Computed properties of BaCaSn2O6 (P4mm)

This crystal was derived from BaCaTi2O6 (P4mm; itself made from BaTiO3 by substitution) by replacing Ti by Sn.

Method
The geometry is from PBE (VASP, 520 eV cutoff) under symmetry constraints. Single-point runs followed with SCAN (VASP). Values from the machine-learned potential MACE-MPA-0 follow a separate relaxation.

Computing times, on virtual CPUs of a shared server
Method | k-points | One run
PBE (VASP) | 5×5×7 | 3 min on 1 CPU
SCAN (VASP) | 5×5×7 | 6.9 min on 1 CPU
MACE-MPA-0 | n/a | under 1 s on 1 CPU
One run is the wall time to compute the 10-atom cell from scratch, at fixed geometry with those k-points, plus any analysis of its bands, orbitals and charges, which differs between methods.

A machine-learned potential finds that this structure, once disturbed, distorts and gains at least 38 meV per atom.

Structure
The crystal is tetragonal, P4mm (No. 99), with a = 5.851 Å, c = 4.157 Å. Its sites are O 4d (0.244, 0.244, 0.957), 2c (0, 1/2, 0.433); Ca 1a (0, 0, 0.305); Sn 2c (0, 1/2, 0.925); Ba 1b (1/2, 1/2, 0.431). Ca has 4 O at 2.48 Å; Sn has 6 O at 2.05 to 2.11 Å.

Properties
Property | PBE | MACE-MPA-0 | SCAN
Band gap (eV) | 0.65 | n/a | 1.24
Formation energy (eV/atom) | −2.127 | −2.288 | n/a
Volume per atom (Å³) | 14.23 | 14.21 | n/a
Harmonic-mean electron mass (m_e) | 0.168 | n/a | 0.192

In PBE the gap is indirect; the valence edge is mainly O p; the conduction edge is mainly Sn s and O s.

Stability
At 0 K, MACE-MPA-0 finds it unstable, with imaginary vibration at the zone centre (down to 57i cm⁻¹).